Relaxed structures: Hf3Al3C5

Biaxial strain was applied to Hf3Al3C5 in the (0001) plane. Positive strain is tensile. Indices refer to the conventional cell of the ordered crystal (P63/mmc). The atoms and the rest of the lattice relaxed, so that the only stress is the imposed one.

Hf3Al3C5 (P63/mmc), relaxed in PBEsol:
{"group": "P6_3/mmc", "cell": {"a": 3.308, "c": 27.259}, "sites": [["Al", "2b", 0, 0, 0.25], ["Al", "4f", "1/3", "2/3", 0.176], ["C", "2c", "1/3", "2/3", 0.25], ["C", "4e", 0, 0, 0.1501], ["C", "4f", "1/3", "2/3", 0.0493], ["Hf", "2a", 0, 0, 0], ["Hf", "4f", "1/3", "2/3", 0.5942]]}

Hf3Al3C5 (P63/mmc), -1% biaxial strain in the (0001) plane, relaxed in PBEsol:
{"group": "P6_3/mmc", "cell": {"a": 3.274, "c": 27.398}, "sites": [["Al", "2b", 0, 0, 0.25], ["Al", "4f", "1/3", "2/3", 0.1761], ["C", "2c", "1/3", "2/3", 0.25], ["C", "4e", 0, 0, 0.15], ["C", "4f", "1/3", "2/3", 0.0493], ["Hf", "2a", 0, 0, 0], ["Hf", "4f", "1/3", "2/3", 0.5942]]}

Hf3Al3C5 (P63/mmc), -0.5% biaxial strain in the (0001) plane, relaxed in PBEsol:
{"group": "P6_3/mmc", "cell": {"a": 3.291, "c": 27.328}, "sites": [["Al", "2b", 0, 0, 0.25], ["Al", "4f", "1/3", "2/3", 0.176], ["C", "2c", "1/3", "2/3", 0.25], ["C", "4e", 0, 0, 0.15], ["C", "4f", "1/3", "2/3", 0.0493], ["Hf", "2a", 0, 0, 0], ["Hf", "4f", "1/3", "2/3", 0.5942]]}

Hf3Al3C5 (P63/mmc), +0.5% biaxial strain in the (0001) plane, relaxed in PBEsol:
{"group": "P6_3/mmc", "cell": {"a": 3.324, "c": 27.189}, "sites": [["Al", "2b", 0, 0, 0.25], ["Al", "4f", "1/3", "2/3", 0.1759], ["C", "2c", "1/3", "2/3", 0.25], ["C", "4e", 0, 0, 0.1502], ["C", "4f", "1/3", "2/3", 0.0494], ["Hf", "2a", 0, 0, 0], ["Hf", "4f", "1/3", "2/3", 0.5942]]}

Hf3Al3C5 (P63/mmc), +1% biaxial strain in the (0001) plane, relaxed in PBEsol:
{"group": "P6_3/mmc", "cell": {"a": 3.341, "c": 27.12}, "sites": [["Al", "2b", 0, 0, 0.25], ["Al", "4f", "1/3", "2/3", 0.1759], ["C", "2c", "1/3", "2/3", 0.25], ["C", "4e", 0, 0, 0.1502], ["C", "4f", "1/3", "2/3", 0.0494], ["Hf", "2a", 0, 0, 0], ["Hf", "4f", "1/3", "2/3", 0.5942]]}

Hf3Al3C5 (P63/mmc), +1% biaxial strain in the (0001) plane, other dimensions held, relaxed in PBEsol:
{"group": "P6_3/mmc", "cell": {"a": 3.341, "c": 27.259}, "sites": [["Al", "2b", 0, 0, 0.25], ["Al", "4f", "1/3", "2/3", 0.1758], ["C", "2c", "1/3", "2/3", 0.25], ["C", "4e", 0, 0, 0.1501], ["C", "4f", "1/3", "2/3", 0.0493], ["Hf", "2a", 0, 0, 0], ["Hf", "4f", "1/3", "2/3", 0.5941]]}
